Mg6La4CdAg (Fmm2)

This crystal was derived from Mg3La2Ag (Pmm2) by replacing 50% of the Ag by Cu in an ordered pattern, then replacing Cu by Cd.

r2SCAN: meta-GGA DFT, gave the structure
HSE06: hybrid DFT, relaxed for itself
PBEsol: plane-wave DFT, relaxed for itself
SevenNet-l3i5: machine-learned potential, relaxed for itself

Computing times, on virtual CPUs of a shared AMD EPYC server
Method | k-points | One run
r2SCAN | 6×6×6 | 3.1 min on 1 CPU
PBEsol | 6×6×6 | 1.7 min on 1 CPU
r2SCAN+SOC | 6×6×6 | 2.1 min on 4 CPUs
HSEsol | 6×6×6 | 86 s on 12 CPUs
HSE06 | 6×6×6 | 94 s on 12 CPUs
SevenNet-l3i5 | n/a | under 1 s on 1 CPU
One run is the wall time to compute the 12-atom cell from scratch, at fixed geometry with those k-points, plus any analysis of its bands, orbitals and charges, which differs between methods.

HSE06 tends to make a metal's bands too wide and its moments too large, so a GGA is often nearer to measurement. The density of states is a broadened average over interpolated bands, and can be 20% or more from the value at the Fermi level itself.

{"space_group": "Fmm2 (No. 42)", "abc_angstrom": [6.869, 10.528, 18.239], "angles": [90, 90, 90], "sites": [["Mg", "8c", 0, 0.2472, 0.3392], ["Mg", "8c", 0, 0.2508, 0.171], ["Mg", "4a", 0, 0, 0.5861], ["Mg", "4a", 0, 0, 0.0891], ["Cd", "4a", 0, 0, 0.9231], ["Ag", "4a", 0, 0, 0.4228], ["La", "8b", 0.25, 0.25, 0.0007], ["La", "8d", 0.249, 0, 0.2604]]}

At 0 K, r2SCAN finds no imaginary vibration at the zone centre, though SevenNet-l3i5 finds it unstable, with imaginary vibration at the zone centre (down to 55i cm⁻¹).

Property | r2SCAN | HSE06 | PBEsol | SevenNet-l3i5
Formation energy (eV/atom) | −0.169 | −0.189 | −0.155 | −0.178
Volume per atom (Å³) | 27.48 | 27.84 | 26.20 | 27.94
Bulk modulus (GPa) | n/a | n/a | 40 | n/a
Density of states within 0.4 eV of E_F (states/eV per atom) | 0.78 | 0.69 | 0.82 | n/a
Shear modulus (GPa) | n/a | n/a | 22 | n/a
Debye temperature from elasticity (K) | n/a | n/a | 237 | n/a
Highest phonon at Γ (cm⁻¹) | 249 | n/a | 251 | 211

It has no band gap in r2SCAN. It has none in HSEsol or HSE06 either.